Relaxed structures: In2Ga3AlSb6

One point defect at a time was put into In2Ga3AlSb6: Al-on-Ga antisite (site 1 of 3); Ga vacancy (site 2 of 3); In vacancy (site 1 of 2). The perfect cell has 36 atoms. Its lattice was held, and the atoms relaxed.

In2Ga3AlSb6 (P3m1), relaxed in PBE (VASP):
{"group": "P3m1", "cell": {"a": 4.498, "c": 22.062}, "sites": [["Al", "1c", "2/3", "1/3", 0.1666], ["Ga", "1a", 0, 0, 0.0054], ["Ga", "1b", "1/3", "2/3", 0.3276], ["Ga", "1c", "2/3", "1/3", 0.6664], ["In", "1a", 0, 0, 0.4982], ["In", "1b", "1/3", "2/3", 0.8371], ["Sb", "1a", 0, 0, 0.1279], ["Sb", "1a", 0, 0, 0.6278], ["Sb", "1b", "1/3", "2/3", 0.4493], ["Sb", "1b", "1/3", "2/3", 0.9666], ["Sb", "1c", "2/3", "1/3", 0.2889], ["Sb", "1c", "2/3", "1/3", 0.7881]]}

A neutral Al-on-Ga antisite (site 1 of 3) in In2Ga3AlSb6 (P3m1), 36-atom cell, relaxed in PBE (VASP):
{"group": "P31m", "cell": {"a": 7.79, "c": 22.062}, "sites": [["Al", "1a", 0, 0, 0.9947], ["Al", "3c", 0, 0.6667, 0.8333], ["Ga", "2b", "1/3", "2/3", 0.9945], ["Ga", "3c", 0, 0.3334, 0.6724], ["Ga", "3c", 0, 0.6666, 0.3337], ["In", "1a", 0, 0, 0.5018], ["In", "2b", "1/3", "2/3", 0.5019], ["In", "3c", 0, 0.3335, 0.163], ["Sb", "1a", 0, 0, 0.3722], ["Sb", "1a", 0, 0, 0.8722], ["Sb", "2b", "1/3", "2/3", 0.3723], ["Sb", "2b", "1/3", "2/3", 0.872], ["Sb", "3c", 0, 0.3333, 0.5507], ["Sb", "3c", 0, 0.3338, 0.0334], ["Sb", "3c", 0, 0.6666, 0.711], ["Sb", "3c", 0, 0.6667, 0.2119]]}

A neutral Ga vacancy (site 2 of 3) in In2Ga3AlSb6 (P3m1), 36-atom cell, spin-polarized, relaxed in PBE (VASP):
{"group": "P31m", "cell": {"a": 7.79, "c": 22.062}, "sites": [["Al", "1a", 0, 0, 0.8341], ["Al", "2b", "1/3", "2/3", 0.8336], ["Ga", "2b", "1/3", "2/3", 0.3344], ["Ga", "3c", 0, 0.3337, 0.998], ["Ga", "3c", 0, 0.6661, 0.6697], ["In", "3c", 0, 0.3334, 0.4931], ["In", "3c", 0, 0.6927, 0.1692], ["Sb", "1a", 0, 0, 0.2445], ["Sb", "1a", 0, 0, 0.7097], ["Sb", "2b", "1/3", "2/3", 0.2113], ["Sb", "2b", "1/3", "2/3", 0.7096], ["Sb", "3c", 0, 0.3143, 0.3629], ["Sb", "3c", 0, 0.3342, 0.8735], ["Sb", "3c", 0, 0.6678, 0.5466], ["Sb", "3c", 0, 0.6697, 0.0372]]}

A neutral In vacancy (site 1 of 2) in In2Ga3AlSb6 (P3m1), 36-atom cell, spin-polarized, relaxed in PBE (VASP):
{"group": "P31m", "cell": {"a": 7.79, "c": 22.062}, "sites": [["Al", "3c", 0, 0.3335, 0.8369], ["Ga", "1a", 0, 0, 0.6722], ["Ga", "2b", "1/3", "2/3", 0.6732], ["Ga", "3c", 0, 0.3286, 0.3252], ["Ga", "3c", 0, 0.6733, 0.0012], ["In", "2b", "1/3", "2/3", 0.1702], ["In", "3c", 0, 0.6646, 0.4974], ["Sb", "1a", 0, 0, 0.0467], ["Sb", "1a", 0, 0, 0.5485], ["Sb", "2b", "1/3", "2/3", 0.0372], ["Sb", "2b", "1/3", "2/3", 0.5501], ["Sb", "3c", 0, 0.2667, 0.2031], ["Sb", "3c", 0, 0.3333, 0.7126], ["Sb", "3c", 0, 0.6636, 0.367], ["Sb", "3c", 0, 0.668, 0.8761]]}
